Crystal record: Pb3Zn3TeSe5 (Cm)

Pb3Zn3TeSe5 was derived from PbZnSe2 (R3m; itself made from InSe by substitution) by replacing 16.7% of the Se by Te in an ordered pattern.

Method
rVV10: plane-wave DFT (our DFT code), gave the structure
HSE06: hybrid DFT (our DFT code), at the rVV10 geometry
TASK: meta-GGA DFT (GPAW), at the rVV10 geometry

Computing times, on virtual CPUs of a shared AMD EPYC server
Method | k-points | One run
rVV10 (our DFT code) | 4×4×3 | 75 s on 1 CPU
TASK (GPAW) | 4×4×3 | not given
HSE06 (our DFT code) | 3×3×2 | 63 s on 2 CPUs
One run is the wall time to compute the 12-atom cell from scratch, at fixed geometry with those k-points, plus any analysis of its bands, orbitals and charges, which differs between methods.

Spin-orbit coupling is left out of the properties listed below, though the crystal holds Pb and Te. TASK is a meta-GGA for band gaps, whose exchange depends strongly on the kinetic energy density, with LDA correlation. The geometry comes from the rVV10 functional, which tends to make lattice constants too large, by up to about 3%.

Properties
Property | Method and value
Band gap (eV) | rVV10 gives 0.41, HSE06 gives 1.03, TASK gives 1.40
Formation energy (eV/atom) | rVV10 gives −0.373
Volume per atom (Å³) | rVV10 gives 30.60
Bulk modulus (GPa) | rVV10 gives 26
Harmonic-mean electron mass (m_e) | rVV10 gives 0.187

In rVV10 the gap is indirect; the valence edge is mainly Se p. Local-orbital optB88-vdW in the program SIESTA has no result, as its relaxation didn't settle in 14 steps. r2SCAN+rVV10 in our DFT code has no result, as its relaxation didn't settle in 14 steps.

Stability
At 0 K, rVV10 finds no imaginary vibration at the zone centre.

Structure
data_Pb3Zn3TeSe5
_symmetry_space_group_name_H-M 'Cm'
_symmetry_Int_Tables_number 8
_cell_length_a 7.178
_cell_length_b 12.426
_cell_length_c 8.561
_cell_angle_alpha 90
_cell_angle_beta 105.89
_cell_angle_gamma 90
loop_
_atom_site_label
_atom_site_fract_x
_atom_site_fract_y
_atom_site_fract_z
Zn1 0.4597 0.332 0.3886
Zn2 0.4654 0 0.3898
Te1 0.9411 0 0.813
Se1 0.4436 0.1664 0.8256
Se2 0.1485 0.3329 0.4515
Se3 0.1421 0 0.4296
Pb1 0.3337 0.3269 0.0181
Pb2 0.3537 0 0.0194